Orthorhombic Nb3WCo2Ge3 from first principles

Nb3WCo2Ge3 was modelled from Ti3WCo2Ge3 (Amm2; itself made from TiCoGe by substitution) by replacing Ti by Nb.

Method
Our DFT code relaxed the cell in PBEsol, with our DFT code's soft PAW datasets, plane waves to 420 eV, Gaussian smearing of 0.1 eV. That geometry also served for HLE17 (VASP). A copy was also relaxed with the hybrid HSE06 (our DFT code) and the machine-learned potential SevenNet-l3i5.

Computing times, on virtual CPUs of a shared AMD EPYC server
Method | k-points | One run
PBEsol (our DFT code) | 10×6×6 | 2.4 min on 1 CPU
HLE17 (VASP) | 10×6×6 | not given
r2SCAN (VASP) | 10×6×6 | not given
HSE06 (our DFT code) | 10×6×6 | 4.3 min on 16 CPUs
HISS (our DFT code) | 10×6×6 | 3 min on 16 CPUs
SevenNet-l3i5 | n/a | under 1 s on 1 CPU
One run is the wall time to compute the 9-atom cell from scratch, at fixed geometry with those k-points, plus any analysis of its bands, orbitals and charges, which differs between methods.

HSE06 tends to make a metal's bands too wide and its moments too large, so a GGA is often nearer to measurement. HLE17 is the meta-GGA TPSS with its exchange raised by a quarter and its correlation halved, for band gaps. The density of states is a broadened average over interpolated bands, and can be 20% or more from the value at the Fermi level itself. The spins were started parallel, and another order may lie lower.

Structure
The crystal is orthorhombic (Amm2). Its primitive cell in POSCAR format:
Nb3WCo2Ge3
1.0
3.6053 0 0
0 5.5221 3.2814
0 -5.5221 3.2814
Nb Co Ge W
3 2 3 1
Direct
0.5 0.577 0.577
0.5 0.4167 0.0124
0.5 0.0124 0.4167
0 0.753 0.0049
0 0.0049 0.753
0 0.3419 0.6874
0 0.6874 0.3419
0.5 0.9664 0.9664
0 0.2403 0.2403

Stability
At 0 K, SevenNet-l3i5 finds no imaginary vibration in a supercell of 72 atoms.

Properties
Property | Method and value
Formation energy (eV/atom) | PBEsol gives −0.406, SevenNet-l3i5 gives −0.419
Spin moment per atom (μB) | PBEsol gives 0.04, HSE06 gives 0.23, HLE17 gives 0.15
Volume per atom (Å³) | PBEsol gives 14.52, SevenNet-l3i5 gives 15.10
Bulk modulus (GPa) | SevenNet-l3i5 gives 198
Density of states at E_F (states/eV per atom) | PBEsol gives 0.76, HSE06 gives 0.36, HLE17 gives 0.55

It has no band gap in PBEsol, and the states at the Fermi level are mainly Nb d and Co d. It has none in HSE06 or HISS either.